Computed properties of ScTiTa2O8 (P2)

ScTiTa2O8 was derived from ScTaO4 (P2/c) by replacing 50% of the Sc by Lu in an ordered pattern, then replacing Lu by Ti.

r2SCAN: meta-GGA DFT (VASP), gave the structure
PBEsol: plane-wave DFT (VASP), relaxed for itself
SevenNet-l3i5: machine-learned potential, relaxed for itself

Computing times, on virtual CPUs of a shared AMD EPYC server
Method | k-points | One run
r2SCAN (VASP) | 6×5×6 | not given
PBEsol (VASP) | 6×5×6 | not given
mBEEF (VASP) | 6×5×6 | not given
HSE06 (VASP) | 4×3×3 | not given
SevenNet-l3i5 | n/a | under 1 s on 1 CPU
PBEsol+DMFT (w2dynamics) | 8×8×6 | 13 min on 8 CPUs
One run is the wall time to compute the 12-atom cell from scratch, at fixed geometry with those k-points, plus any analysis of its bands, orbitals and charges, which differs between methods. DMFT's k-points and times are for primitive cells, which can have fewer atoms, and one run covers its bands and all the iterations of its loop.

r2SCAN tends to overstate a metal's moments. r2SCAN often misses the gap of magnetic compounds like this one. The density of states is a broadened average over interpolated bands, and can be 20% or more from the value at the Fermi level itself. The spins were started parallel, and another order may lie lower.

Property | Method and value
Formation energy (eV/atom) | r2SCAN gives −3.324, PBEsol gives −3.105
Spin moment per atom (μB) | r2SCAN gives 0.08, PBEsol gives 0.08
Volume per atom (Å³) | r2SCAN gives 11.47, PBEsol gives 11.32, SevenNet-l3i5 gives 11.74
Bulk modulus (GPa) | SevenNet-l3i5 gives 173
Density of states within 0.4 eV of E_F (states/eV per atom) | r2SCAN gives 0.24, PBEsol gives 0.35

It has no band gap in r2SCAN, and the states at the Fermi level are mainly Ti d. Dynamical mean-field theory (PBEsol+DMFT in w2dynamics; U = 4.6 eV and J = 0.57 eV on Ti d; a static U of 8 eV on O p) describes the paramagnet at 600 K. Such results depend on U and J, and a gap is typically 0.6 eV off. The paramagnet is an insulator, whose states are 84% Ti d just below the gap and 45% just above. It has a gap of about 0.8 eV and unscreened d moments of up to 0.9 μB.

At 0 K, SevenNet-l3i5 finds no imaginary vibration in a supercell of 48 atoms.

The crystal is monoclinic (P2). Its primitive cell in POSCAR format:
ScTiTa2O8
1.0
4.7501 0 0.0509
0 5.6861 0
-0.0696 0 5.0971
O Ti Sc Ta
8 1 1 2
Direct
0.2345 0.1218 0.086
0.7667 0.8851 0.902
0.7655 0.1218 0.414
0.2333 0.8851 0.598
0.2748 0.3861 0.5761
0.7136 0.6093 0.4276
0.7252 0.3861 0.9239
0.2864 0.6093 0.0724
0 0.1647 0.75
0 0.8331 0.25
0.5 0.6745 0.75
0.5 0.3232 0.25